Relaxed structures: TiTaO4

In TiTaO4, every Ti atom was replaced by V, Y or La. Each began in the structure of TiTaO4, and the atoms and the lattice relaxed within its symmetry.

VTaO4 (P-4m2), spin-polarized, unstable to distortion according to a learned potential, relaxed in PBEsol:
{"group": "P-4m2", "cell": {"a": 3.424, "c": 5.01}, "sites": [["O", "2g", 0, 0.5, 0.1927], ["O", "2g", 0, 0.5, 0.7046], ["Ta", "1a", 0, 0, 0], ["V", "1c", 0.5, 0.5, 0.5]]}

YTaO4 (P-4m2), held on the lattice of TiTaO4, relaxed in PBEsol:
{"group": "P-4m2", "cell": {"a": 3.455, "c": 5.052}, "sites": [["O", "2g", 0, 0.5, 0.2111], ["O", "2g", 0, 0.5, 0.7553], ["Ta", "1a", 0, 0, 0], ["Y", "1c", 0.5, 0.5, 0.5]]}
